CsRbReO4 (I-4)

This crystal was built from Rb2OsO4 (I-42m) by replacing 50% of the Rb by Cs in an ordered pattern, then replacing Os by Re.

Method
r2SCAN: meta-GGA DFT (VASP), gave the structure
PBEsol: plane-wave DFT (VASP), relaxed for itself
CHGNet 0.3.0+D3(BJ): machine-learned potential, relaxed for itself

Computing times, on virtual CPUs of a shared Intel Xeon server
Method | k-points | One run
r2SCAN (VASP) | 6×6×6 | 6.4 min on 2 CPUs
PBEsol (VASP) | 6×6×6 | 3.3 min on 2 CPUs
r2SCAN+rVV10 (VASP) | 6×6×6 | 12 min on 12 CPUs
CHGNet 0.3.0+D3(BJ) | n/a | under 1 s on 1 CPU
One run is the wall time to compute the 7-atom cell from scratch, at fixed geometry with those k-points, plus any analysis of its bands, orbitals and charges, which differs between methods.

Spin-orbit coupling is left out of the properties listed below, though the crystal holds Re. Bulk CsRbReO4 was computed with parallel spins. At its relaxed geometry under PBEsol, the lower of two antiparallel starts ends within 15 meV per magnetic atom, so the true order is left open.

Structure
Tetragonal, I-4 (No. 82), with a = 6.848 Å, c = 8.724 Å
O 8g (0.178, 0.151, 0.093)
Cs 2c (0, 1/2, 1/4)
Rb 2d (1/2, 0, 1/4)
Re 2a (0, 0, 0)

Cs has 4 O at 3.01 Å; Rb has 4 O at 2.79 Å; Re has 4 O at 1.79 Å.

Stability
At 0 K, PBEsol finds no imaginary vibration at the zone centre, though CHGNet 0.3.0+D3(BJ) finds it unstable, with imaginary vibration at the zone centre (down to 27i cm⁻¹).

Properties
Property | r2SCAN | PBEsol | CHGNet 0.3.0+D3(BJ)
Band gap (eV) | 1.07 | 0.44 | n/a
Formation energy (eV/atom) | −1.831 | −1.704 | n/a
Spin moment per atom (μB) | 0.14 | 0.14 | n/a
Volume per atom (Å³) | 29.23 | 28.66 | 30.77
Bulk modulus (GPa) | 15 | 15 | n/a
Harmonic-mean electron mass (m_e) | 1.771 | 1.936 | n/a

In r2SCAN the valence edge is mainly Re d and O p. Local-orbital LDA in the program SIESTA disagrees on the volume per atom, giving 26.32 Å³. The hybrid DD-r2SCANH in the program VASP has no result, as it failed a test of convergence.